Relaxed structures: Hg4SSe3

In Hg4SSe3, one Se atom in 12 (site 2 of 2) was replaced by P or Te. All runs used one cell of 32 atoms, in which the atoms and the lattice relaxed.

P substituting for Se (site 2 of 2) in Hg4SSe3 (Pmn21), 1 in 12, spin-polarized, relaxed in r2SCAN:
32
Lattice="0.0298 -7.4676 -7.0791 -0.0283 7.4736 -7.0854 8.5703 -0.0365 7.0813" pbc="T T T"
Se 0.013 -1.191 -11.523
Hg 0.059 1.279 -10.51
Se 2.119 -2.511 -7.969
Se 4.224 1.184 -7.939
S 0.005 1.256 -7.938
Hg 2.075 2.65 -7.156
Hg 0.16 6.262 -7.18
Hg 2.106 -5.052 -7.137
Hg 4.277 -1.308 -6.975
Hg 0.012 -1.142 -7.046
Se 2.179 -4.923 -4.446
S 4.293 -1.274 -4.416
Se 0.057 -1.241 -4.394
Se 2.143 2.451 -4.432
Se 6.439 2.46 -4.41
S 4.279 6.209 -4.392
Hg 2.153 4.975 -3.576
Hg 4.255 -6.306 -3.537
Hg 6.404 -2.47 -3.542
Hg 4.293 1.148 -3.537
Hg 6.373 4.988 -3.543
Hg 2.276 -2.443 -3.298
S 8.541 -6.262 -0.855
P 2.145 -2.493 -0.851
Se 6.415 -2.485 -0.857
Se 4.282 1.15 -0.854
Se 6.429 4.968 -0.86
Hg 6.443 -5.019 -0.017
Hg 6.474 2.441 -0.022
Hg 4.137 -1.397 0.127
Se 6.406 2.464 2.668
Hg 8.545 1.214 3.647

P substituting for Se (site 2 of 2) in Hg4SSe3 (Pmn21), 1 in 12, spin-polarized, relaxed in PBEsol:
32
Lattice="0.0074 -7.3946 -7.0128 -0.0086 7.4001 -7.0187 8.5166 -0.012 7.0164" pbc="T T T"
Hg 0.052 1.269 -10.414
Se 2.112 -2.475 -7.891
S 0.014 1.249 -7.865
Se 4.214 1.2 -7.863
Hg 2.079 -4.993 -7.066
Hg 2.059 2.616 -7.076
Hg 0.158 6.185 -7.087
Hg 0.007 -1.132 -6.994
Hg 4.243 -1.268 -6.898
Se 2.147 -4.876 -4.401
S 4.248 -1.255 -4.366
Se 0.041 -1.23 -4.358
Se 8.514 -1.199 -4.389
Se 2.131 2.434 -4.387
Se 6.394 2.453 -4.369
S 4.261 6.157 -4.367
Hg 4.215 -6.245 -3.503
Hg 6.344 -2.432 -3.503
Hg 4.268 1.142 -3.498
Hg 2.166 4.943 -3.539
Hg 6.336 4.963 -3.511
Hg 2.226 -2.418 -3.283
Se 6.403 4.952 -0.853
S 8.49 -6.185 -0.846
P 2.127 -2.465 -0.844
Se 6.377 -2.445 -0.845
Se 4.272 1.161 -0.842
Hg 6.412 -4.961 -0.018
Hg 6.447 2.445 -0.021
Hg 4.108 -1.363 0.095
Se 6.367 2.453 2.645
Hg 8.497 1.23 3.617

Te substituting for Se (site 2 of 2) in Hg4SSe3 (Pmn21), 1 in 12, relaxed in r2SCAN:
32
Lattice="-0.0051 -7.5313 -7.1152 0.0046 7.5319 -7.1158 8.6596 0.0052 7.1158" pbc="T T T"
Hg 0.019 1.332 -10.548
Se 2.154 -2.534 -8.02
Se 4.343 1.204 -7.965
Hg 2.115 -5.09 -7.191
Hg 0.005 -1.199 -7.175
Hg 4.319 -1.32 -7.064
Hg 2.114 2.38 -7.05
Se 2.167 -5.037 -4.49
S 4.339 -1.259 -4.478
Se 8.635 -1.199 -4.36
Se 2.174 2.477 -4.375
Se 6.482 2.512 -4.415
S 4.353 6.291 -4.364
Hg 2.208 -2.477 -3.695
Hg 6.408 -2.496 -3.575
Hg 2.224 5.05 -3.614
Hg 6.476 5.047 -3.558
Hg 4.302 -6.321 -3.525
Hg 4.346 1.132 -3.543
S 8.613 -6.231 -0.858
Te 2.154 -2.506 -0.878
Se 6.492 -2.495 -0.883
S 8.657 1.246 -0.859
Se 4.381 1.251 -0.863
Se 6.521 5.036 -0.871
Hg 6.511 -5.002 0.018
Hg 6.59 2.519 0.011
Hg 8.597 6.449 0.095
Hg 4.398 -1.212 0.194
Se 8.64 -1.208 2.635
Se 6.485 2.504 2.694
Hg 8.642 1.258 3.684

Te substituting for Se (site 2 of 2) in Hg4SSe3 (Pmn21), 1 in 12, relaxed in PBEsol:
32
Lattice="-0.003 -7.4677 -7.0489 0.0026 7.4689 -7.0501 8.5904 0.0026 7.0498" pbc="T T T"
Hg 0.014 1.307 -10.455
Se 2.137 -2.509 -7.944
Se 4.304 1.195 -7.895
Hg 2.093 -5.039 -7.111
Hg 0.005 -1.186 -7.1
Hg 4.285 -1.302 -6.993
Hg 2.09 2.356 -6.991
Se 2.151 -4.995 -4.439
S 4.307 -1.248 -4.432
Se 6.432 2.491 -4.372
Se 8.571 -1.196 -4.328
Se 2.157 2.458 -4.337
S 4.32 6.235 -4.329
Hg 2.201 -2.457 -3.652
Hg 2.209 5.008 -3.579
Hg 4.277 -6.276 -3.505
Hg 6.361 -2.466 -3.538
Hg 4.311 1.127 -3.515
Hg 6.42 5.008 -3.525
S 8.546 -6.178 -0.85
Te 2.137 -2.486 -0.862
Se 6.444 -2.48 -0.872
Se 4.336 1.243 -0.854
S 8.583 1.232 -0.852
Se 6.463 4.986 -0.861
Hg 6.459 -4.973 0.017
Hg 6.533 2.486 0.01
Hg 8.519 6.394 0.075
Hg 4.369 -1.201 0.184
Se 8.578 -1.203 2.619
Se 6.435 2.486 2.671
Hg 8.575 1.248 3.647
